Tetragonal Ba3SrF4I4 from first principles

This crystal was modelled from BaFI (P4/nmm) by replacing 25% of the Ba by Sr in an ordered pattern.

The geometry is from PBE (Quantum ESPRESSO, 45 Ry cutoff) under symmetry constraints. Single-point runs followed with the hybrid HSE06@PBE (GPAW) and PBEsol (VASP).

Computing times, on virtual CPUs of a shared server
Method | k-points | One run
PBE (Quantum ESPRESSO) | 4×4×4 | 2.8 min on 6 CPUs
PBEsol (VASP) | 4×4×4 | not given
HSE06@PBE (GPAW) | 2×2×2 | not given
One run is the wall time to compute the 12-atom cell from scratch, at fixed geometry with those k-points, plus any analysis of its bands, orbitals and charges, which differs between methods.

Spin-orbit coupling is left out of the properties listed below, though the crystal holds I. The formation energy's elemental references include the I2 molecule.

data_Ba3SrF4I4
_symmetry_space_group_name_H-M 'I4mm'
_symmetry_Int_Tables_number 107
_cell_length_a 6.374
_cell_length_b 6.374
_cell_length_c 18.613
_cell_angle_alpha 90
_cell_angle_beta 90
_cell_angle_gamma 90
loop_
_atom_site_label
_atom_site_fract_x
_atom_site_fract_y
_atom_site_fract_z
F1 0.2585 0.2585 0.2479
I1 0 0.5 0.0881
I2 0 0 0.4124
I3 0 0 0.9163
Sr1 0 0 0.6798
Ba1 0 0 0.1698
Ba2 0 0.5 0.3271

Sr has 4 F at 2.52 and 4 I at 3.62 Å.

Band gap (eV): PBE gives 4.19, HSE06@PBE gives 5.21, PBEsol gives 4.09
Formation energy (eV/atom): PBE gives −2.937
Volume per atom (Å³): PBE gives 31.51
Harmonic-mean electron mass (m_e): PBEsol gives 0.581

In PBE the gap is direct in this ordered cell; the valence edge is mainly I p; the conduction edge is mainly Ba d.

At 0 K, PBE finds no imaginary vibration at the zone centre.